Relaxed structures: TaNb3N4

Biaxial strain was applied to TaNb3N4 in the (0001) plane. Positive strain is tensile. The atoms and the rest of the lattice relaxed, so that the only stress is the imposed one.

TaNb3N4 (P-6m2), -0.75% biaxial strain in the (0001) plane, relaxed in PBE (VASP):
{"group": "P-6m2", "cell": {"a": 2.935, "c": 11.578}, "sites": [["N", "2h", "1/3", "2/3", 0.1249], ["N", "2h", "1/3", "2/3", 0.3754], ["Nb", "1e", "2/3", "1/3", 0], ["Nb", "2i", "2/3", "1/3", 0.2496], ["Ta", "1f", "2/3", "1/3", 0.5]]}

TaNb3N4 (P-6m2), +0.75% biaxial strain in the (0001) plane, relaxed in PBE (VASP):
{"group": "P-6m2", "cell": {"a": 2.98, "c": 11.517}, "sites": [["N", "2h", "1/3", "2/3", 0.1249], ["N", "2h", "1/3", "2/3", 0.3755], ["Nb", "1e", "2/3", "1/3", 0], ["Nb", "2i", "2/3", "1/3", 0.2496], ["Ta", "1f", "2/3", "1/3", 0.5]]}

TaNb3N4 (P-6m2), +1.5% biaxial strain in the (0001) plane, relaxed in PBE (VASP):
{"group": "P-6m2", "cell": {"a": 3.002, "c": 11.489}, "sites": [["N", "2h", "1/3", "2/3", 0.1249], ["N", "2h", "1/3", "2/3", 0.3756], ["Nb", "1e", "2/3", "1/3", 0], ["Nb", "2i", "2/3", "1/3", 0.2496], ["Ta", "1f", "2/3", "1/3", 0.5]]}

TaNb3N4 (P-6m2), +1.5% biaxial strain in the (0001) plane, other dimensions held, relaxed in PBE (VASP):
{"group": "P-6m2", "cell": {"a": 3.002, "c": 11.548}, "sites": [["N", "2h", "1/3", "2/3", 0.1249], ["N", "2h", "1/3", "2/3", 0.3756], ["Nb", "1e", "2/3", "1/3", 0], ["Nb", "2i", "2/3", "1/3", 0.2496], ["Ta", "1f", "2/3", "1/3", 0.5]]}
